Relaxed structures: Ir11Ni

Hydrostatic pressure was applied to Ir11Ni. The atoms and the lattice relaxed at each pressure.

Ir11Ni (P-6m2), at 2 GPa, relaxed in PBE:
{"group": "P-6m2", "cell": {"a": 2.731, "c": 26.419}, "sites": [["Ir", "1e", "2/3", "1/3", 0], ["Ir", "2h", "1/3", "2/3", 0.0848], ["Ir", "2h", "1/3", "2/3", 0.254], ["Ir", "2h", "1/3", "2/3", 0.4223], ["Ir", "2i", "2/3", "1/3", 0.1694], ["Ir", "2i", "2/3", "1/3", 0.3386], ["Ni", "1f", "2/3", "1/3", 0.5]]}

Ir11Ni (P-6m2), at 4 GPa, relaxed in PBE:
{"group": "P-6m2", "cell": {"a": 2.726, "c": 26.367}, "sites": [["Ir", "1e", "2/3", "1/3", 0], ["Ir", "2h", "1/3", "2/3", 0.0848], ["Ir", "2h", "1/3", "2/3", 0.2541], ["Ir", "2h", "1/3", "2/3", 0.4224], ["Ir", "2i", "2/3", "1/3", 0.1694], ["Ir", "2i", "2/3", "1/3", 0.3387], ["Ni", "1f", "2/3", "1/3", 0.5]]}

Ir11Ni (P-6m2), at 6 GPa, relaxed in PBE:
{"group": "P-6m2", "cell": {"a": 2.72, "c": 26.317}, "sites": [["Ir", "1e", "2/3", "1/3", 0], ["Ir", "2h", "1/3", "2/3", 0.0848], ["Ir", "2h", "1/3", "2/3", 0.2541], ["Ir", "2h", "1/3", "2/3", 0.4224], ["Ir", "2i", "2/3", "1/3", 0.1695], ["Ir", "2i", "2/3", "1/3", 0.3387], ["Ni", "1f", "2/3", "1/3", 0.5]]}
